Orthorhombic KPH2 from first principles

KPH2 was derived from CsPH2 (Imm2) by replacing Cs by K.

HSE06: hybrid DFT (VASP), gave the structure
G0W0@r2SCAN: many-body GW (VASP), at the HSE06 geometry
r2SCAN: meta-GGA DFT (VASP), relaxed for itself

Computing times, on virtual CPUs of a shared Intel Xeon server
Method | k-points | One run
HSE06 (VASP) | 4×4×4 | not given
r2SCAN (VASP) | 8×8×8 | not given
rSCAN (GPAW) | 8×8×8 | 2.7 min on 2 CPUs
DD-RSH-CAM (VASP) | 5×5×5 | not given
G0W0@r2SCAN (VASP) | 4×4×4 | not given
evGW0@r2SCAN (VASP) | 4×4×4 | not given
RPA@r2SCAN (VASP) | n/a | not given
One run is the wall time to compute the 4-atom cell from scratch, at fixed geometry with those k-points, plus any analysis of its bands, orbitals and charges, which differs between methods. One run of DD-RSH-CAM (VASP) leaves out the run for its permittivity. Semilocal runs correct the energies, forces and stresses of HSE06 (VASP) for a coarse k-mesh, and a single run's time leaves them out. The RPA's time for a cell covers about twenty starts of its program, on the primitive cell and several k-meshes, which count as one run.

The G0W0@r2SCAN gap is rough, as its basis and k-mesh aren't fully converged. The formation energy's elemental references include orthorhombic P. The HSE06 k-mesh is coarse, which can put its gap about 0.05 eV off.

data_KPH2
_symmetry_space_group_name_H-M 'Imm2'
_symmetry_Int_Tables_number 44
_cell_length_a 4.365
_cell_length_b 5.399
_cell_length_c 7.054
_cell_angle_alpha 90
_cell_angle_beta 90
_cell_angle_gamma 90
loop_
_atom_site_label
_atom_site_fract_x
_atom_site_fract_y
_atom_site_fract_z
H1 0.2361 0 0.3876
P1 0 0 0.5268
K1 0 0 0.003

Property | Method and value
Band gap (eV) | HSE06 gives 3.04, G0W0@r2SCAN gives 4.29, r2SCAN gives 2.39
Formation energy (eV/atom) | HSE06 gives −0.312, r2SCAN gives −0.352
Volume per atom (Å³) | HSE06 gives 20.78, r2SCAN gives 20.19
Harmonic-mean electron mass (m_e) | r2SCAN gives 0.628
Harmonic-mean hole mass (m_e) | r2SCAN gives 0.74
Highest TO phonon at Γ (cm⁻¹) | HSE06 gives 2354, r2SCAN gives 2348

In HSE06 the valence edge is mainly P p. The self-consistent evGW0@r2SCAN in the program VASP gives a band gap of 4.50 eV. LDA in the program VASP disagrees on the harmonic-mean electron mass, giving 0.323 m_e.

At 0 K, HSE06 finds no imaginary vibration at the zone centre, though PBEsol in the program Quantum ESPRESSO finds almost no stiffness against one strain. The RPA's numerical error is about 5 meV per atom in a crystal with a clear gap and 15 in one without, or at times three times that, so it doesn't resolve smaller differences. In RPA@r2SCAN (VASP), at the HSE06 geometry, this crystal's formation energy from the elements is −0.328 eV/atom.